Computed properties of HfZrTiS6 (Cm)

The starting structure is that of HfS2 (P-3m1), with 1/3 of the Hf replaced by Zr and 1/3 of the Hf replaced by Ti in one ordered arrangement.

Structure relaxed by r2SCAN+D3(BJ) in our DFT code. Also run on that structure: the hybrid HSE06+D3(BJ) (VASP). Relaxed separately: rVV10 (our DFT code).

Computing times, on virtual CPUs of a shared AMD EPYC server
Method | k-points | One run
r2SCAN+D3(BJ) (our DFT code) | 7×7×3 | 93 s on 1 CPU
rVV10 (our DFT code) | 7×7×3 | 63 s on 1 CPU
r2SCAN+rVV10 (VASP) | 7×7×3 | not given
TASK (GPAW) | 7×7×3 | not given
DD-RSH-CAM (VASP) | 4×4×2 | not given
HSE06+D3(BJ) (VASP) | 4×4×2 | not given
One run is the wall time to compute the 9-atom cell from scratch, at fixed geometry with those k-points, plus any analysis of its bands, orbitals and charges, which differs between methods. One run of DD-RSH-CAM (VASP) leaves out the run for its permittivity.

The formation energy's elemental references include the S8 molecule.

The crystal is monoclinic (Cm). Its primitive cell in POSCAR format:
HfZrTiS6
1.0
-3.5768 0 0
1.7884 -1.6976 6.3617
0 8.4942 -0.0467
S Ti Zr Hf
6 1 1 1
Direct
0.3087 0.6174 0.3737
0.0251 0.0502 0.3022
0.9646 0.9292 0.6885
0.703 0.406 0.6471
0.6389 0.2778 0.0267
0.3596 0.7192 0.9614
0.3337 0.6673 0.6674
0.6672 0.3343 0.3392
0.9993 0.9985 0.9937

Property | r2SCAN+D3(BJ) | HSE06+D3(BJ) | rVV10
Band gap (eV) | 0.71 | 1.31 | 0.40
Formation energy (eV/atom) | −1.771 | n/a | −1.600
Volume per atom (Å³) | 21.44 | n/a | 21.86
Harmonic-mean hole mass (m_e) | 0.71 | n/a | 0.65
Highest TO phonon at Γ (cm⁻¹) | 355 | n/a | 334

In r2SCAN+D3(BJ) the gap is nearly direct; the valence edge is mainly S p; the conduction edge is mainly Ti d. The machine-learned potential PET-OMAD-S+D3(BJ) disagrees on the volume per atom, giving 19.23 Å³.

At 0 K, r2SCAN+D3(BJ) finds no imaginary vibration at the zone centre, though rVV10 finds it unstable, with imaginary vibration at the zone centre (down to 77i cm⁻¹).